Monoclinic Y6SiTe3S2 from first principles

The starting structure is a calculated one from the Alexandria database (agm004598387).

The geometry is from r2SCAN (our DFT code, 500 eV cutoff) under symmetry constraints. Single-point runs followed with the hybrid HSE06 (our DFT code). Values from PBEsol (our DFT code) and the machine-learned potential PET-OMat-S follow a separate relaxation.

Computing times, on virtual CPUs of a shared AMD EPYC server
Method | k-points | One run
r2SCAN (our DFT code) | 6×6×5 | 1.7 min on 1 CPU
r2SCAN (GPAW) | 6×6×5 | not given
PBEsol (our DFT code) | 6×6×5 | 74 s on 1 CPU
r2SCAN+SOC (our DFT code) | 6×6×5 | 64 s on 6 CPUs
HSE06 (our DFT code) | 6×6×5 | 78 s on 8 CPUs
PET-OMat-S | n/a | under 1 s on 1 CPU
One run is the wall time to compute the 12-atom cell from scratch, at fixed geometry with those k-points, plus any analysis of its bands, orbitals and charges, which differs between methods.

The formation energy's elemental references include the S8 molecule. HSE06 tends to make a metal's bands too wide and its moments too large, so a GGA is often nearer to measurement. The density of states is a broadened average over interpolated bands, and can be 20% or more from the value at the Fermi level itself.

data_Y6SiTe3S2
_symmetry_space_group_name_H-M 'C2/m'
_symmetry_Int_Tables_number 12
_cell_length_a 7.137
_cell_length_b 12.358
_cell_length_c 7.425
_cell_angle_alpha 90
_cell_angle_beta 108.65
_cell_angle_gamma 90
loop_
_atom_site_label
_atom_site_fract_x
_atom_site_fract_y
_atom_site_fract_z
Si1 0 0 0
S1 0 0.3334 0
Y1 0.7398 0 0.2105
Y2 0.2352 0.1652 0.2106
Te1 0 0.5 0.5
Te2 0 0.1675 0.5

Property | Method and value
Formation energy (eV/atom) | r2SCAN gives −1.769, PBEsol gives −1.610, PET-OMat-S gives −1.538
Volume per atom (Å³) | r2SCAN gives 25.85, PBEsol gives 24.78, PET-OMat-S gives 25.84
Bulk modulus (GPa) | PBEsol gives 76, PET-OMat-S gives 67
Density of states within 0.4 eV of E_F (states/eV per atom) | r2SCAN gives 0.37, HSE06 gives 0.32, PBEsol gives 0.38
Shear modulus (GPa) | PBEsol gives 46, PET-OMat-S gives 37
Debye temperature from elasticity (K) | PBEsol gives 324, PET-OMat-S gives 292
Highest phonon at Γ (cm⁻¹) | PBEsol gives 339, PET-OMat-S gives 331

It has no band gap in r2SCAN, and the states at the Fermi level are mainly Y d. It has none in HSE06 either.

At 0 K, PBEsol finds no imaginary vibration at the zone centre.